Trigonal Sc2Pd3Al from first principles

The starting structure is a calculated one from the Alexandria database (agm005694228).

Our DFT code relaxed the cell in r2SCAN, with our DFT code's soft PAW datasets, plane waves to 500 eV, Gaussian smearing of 0.1 eV. That geometry also served for the hybrid HSE06 (our DFT code). A copy was also relaxed with PBEsol (our DFT code) and the machine-learned potential PET-OMat-S.

Computing times, on virtual CPUs of a shared AMD EPYC server
Method | k-points | One run
r2SCAN (our DFT code) | 8×8×3 | 50 s on 1 CPU
r2SCAN (VASP) | 8×8×3 | not given
PBEsol (our DFT code) | 8×8×3 | 29 s on 1 CPU
r2SCAN-L (VASP) | 8×8×3 | not given
r2SCAN+D3(BJ) (our DFT code) | 8×8×3 | 43 s on 1 CPU
HSE06 (our DFT code) | 8×8×3 | 43 s on 8 CPUs
HSEsol (our DFT code) | 8×8×3 | 42 s on 8 CPUs
PET-OMat-S | n/a | under 1 s on 1 CPU
One run is the wall time to compute the 12-atom cell from scratch, at fixed geometry with those k-points, plus any analysis of its bands, orbitals and charges, which differs between methods.

HSE06 tends to make a metal's bands too wide and its moments too large, so a GGA is often nearer to measurement. The density of states is a broadened average over interpolated bands, and can be 20% or more from the value at the Fermi level itself.

Trigonal, P-3m1 (No. 164), with a = 4.546 Å, c = 11.130 Å
Al 2d (2/3, 1/3, 0.3353)
Sc 1a (0, 0, 0), 1b (0, 0, 1/2), 2d (1/3, 2/3, 0.1768)
Pd 2c (0, 0, 0.2559), 2d (1/3, 2/3, 0.4226), 2d (2/3, 1/3, 0.0910)

Property | r2SCAN | HSE06 | PBEsol | PET-OMat-S
Formation energy (eV/atom) | −0.951 | n/a | −0.925 | −0.909
Volume per atom (Å³) | 16.60 | n/a | 16.26 | 16.95
Bulk modulus (GPa) | n/a | n/a | 137 | 120
Density of states within 0.4 eV of E_F (states/eV per atom) | 0.53 | 0.43 | 0.57 | n/a
Shear modulus (GPa) | n/a | n/a | 38 | 24
Debye temperature from elasticity (K) | n/a | n/a | 301 | 242
Highest phonon at Γ (cm⁻¹) | n/a | n/a | 264 | 252

It has no band gap in r2SCAN, and the states at the Fermi level are mainly Sc d and Pd d. It has none in HSE06 or HSEsol either.

At 0 K, PBEsol finds no imaginary vibration at the zone centre.